Magnetic moments of Rb2NaGdCl6 (Fm-3m)

The starting structure is Materials Project mp-1114019.

Method
VASP relaxed the atoms and the lattice in PBE+U, with PBE PAW potentials (Na_pv, Cl, Rb_sv, Gd), a 520 eV cutoff, Gaussian smearing of 0.05 eV, U = 6 eV on Gd f and 4×4×4 k-points along the computed cell's own vectors. The spins are collinear and spin–orbit coupling is left out, so no moment has an orbital part. An atom's moment is the part within a sphere round it, so the atoms' moments needn't add up to the cell's. In a test, a search of spin orders like the one below ended with antiparallel spins for three in four known antiferromagnets, and with parallel ones for seven in eight ferromagnets.

Computing times, on virtual CPUs of a shared server
Method | k-points | Work | Runs | Total CPU time
PBE+U (VASP) | 4×4×4 | 1 cell of 10 atoms, relaxed | 6 | 5.6 h
A total includes any relaxation, mostly from another method's geometry, and further runs for band edges, spin states, other properties or references, whose cells and meshes can differ.

A machine-learned potential finds that the relaxed structure, once disturbed, distorts and gains about 17 meV per atom or more. The PBE+U formation energy is against the pure elements, each relaxed by the same method. It includes the fitted corrections of Wang et al. (2021) that the Materials Project uses: −0.614 eV for each Cl. In a test on known compounds, such values lay typically 0.05 eV per atom from measured enthalpies, and over 0.18 in one case of ten. It doesn't show whether the crystal is stable against other compounds.

Results
Net spin moment of the 10-atom cell: PBE+U gives 7.00 μB
Formation energy: PBE+U gives −2.483 eV/atom
Volume: PBE+U gives 31.96 Å³ per atom

In PBE+U the state given has parallel spins, and a gap at the computed k-points. Its spins started with sizes of 7 μB on Gd. The crystal was first relaxed from a start with parallel spins, and two other patterns of signs were then tried at that geometry. The first state is the one given. The nearest other had antiparallel spins that cancel, and lay within 1 meV per atom of Gd of it, above or below. So small a difference leaves the true order open. The relaxation kept the symmetry of the atoms and their starting spins. Any distortions of under 0.02 Å were then averaged out.

Structure
The crystal is cubic (Fm-3m). Its 10-atom cell in POSCAR format:
Rb2NaGdCl6
1.0
0 5.4267 5.4267
5.4267 0 5.4267
5.4267 5.4267 0
Na Cl Rb Gd
1 6 2 1
Direct
0.5 0.5 0.5
0.7542 0.2458 0.2458
0.2458 0.2458 0.7542
0.2458 0.7542 0.7542
0.2458 0.7542 0.2458
0.7542 0.2458 0.7542
0.7542 0.7542 0.2458
0.75 0.75 0.75
0.25 0.25 0.25
0 0 0

Spin moments in μB, in the same order of atoms:
PBE+U: 0.00 −0.01 −0.01 −0.01 −0.01 −0.01 −0.01 0.00 0.00 6.85